Hexagonal TaW4MoN6 from first principles

The starting structure is that of WN (P-6m2), with 1/6 of the W replaced by Mo and 1/6 of the W replaced by Ta in one ordered arrangement.

The geometry is from r2SCAN (VASP, 520 eV cutoff) under symmetry constraints. Values from PBEsol (Quantum ESPRESSO) and the machine-learned potential PET-MAD-S 1.6 follow a separate relaxation.

Computing times, on virtual CPUs of a shared Intel Xeon server
Method | k-points | One run
r2SCAN (VASP) | 13×13×2 | not given
r2SCAN (GPAW) | 13×13×2 | 3.8 min on 8 CPUs
PBEsol (Quantum ESPRESSO) | 13×13×2 | not given
MS0 (VASP) | 13×13×2 | not given
PET-MAD-S 1.6 | n/a | under 1 s on 1 CPU
PBEsol+DMFT (w2dynamics) | 14×14×2 | not given
One run is the wall time to compute the 12-atom cell from scratch, at fixed geometry with those k-points, plus any analysis of its bands, orbitals and charges, which differs between methods. DMFT's k-points and times are for primitive cells, which can have fewer atoms, and one run covers its bands and all the iterations of its loop.

The density of states is a broadened average over interpolated bands, and can be 20% or more from the value at the Fermi level itself.

Formation energy (eV/atom): r2SCAN gives −0.405, PBEsol gives −0.512, PET-MAD-S 1.6 gives −0.406
Volume per atom (Å³): r2SCAN gives 10.34, PBEsol gives 10.14, PET-MAD-S 1.6 gives 10.23
Bulk modulus (GPa): PET-MAD-S 1.6 gives 312
Density of states within 0.4 eV of E_F (states/eV per atom): r2SCAN gives 0.47, PBEsol gives 0.47

It has no band gap in r2SCAN, and the states at the Fermi level are mainly W d and Mo d. Dynamical mean-field theory (PBEsol+DMFT in w2dynamics; U = 3.7 eV and J = 0.53 eV on Mo d; a static U of 6 eV on N p) describes the paramagnet at 600 K. Such results depend on U and J, and some true Mott insulators stay metals. The paramagnet is a Fermi liquid. It has a mass enhancement of 1.0 and no large unscreened d moment.

At 0 K, PET-MAD-S 1.6 finds no imaginary vibration in a supercell of 48 atoms.

data_TaW4MoN6
_symmetry_space_group_name_H-M 'P-6m2'
_symmetry_Int_Tables_number 187
_cell_length_a 2.878
_cell_length_b 2.878
_cell_length_c 17.296
_cell_angle_alpha 90
_cell_angle_beta 90
_cell_angle_gamma 120
loop_
_atom_site_label
_atom_site_fract_x
_atom_site_fract_y
_atom_site_fract_z
N1 0.6667 0.3333 0.4128
N2 0.6667 0.3333 0.2496
N3 0.6667 0.3333 0.0847
Mo1 0 0 0.5
Ta1 0 0 0
W1 0 0 0.3339
W2 0 0 0.1676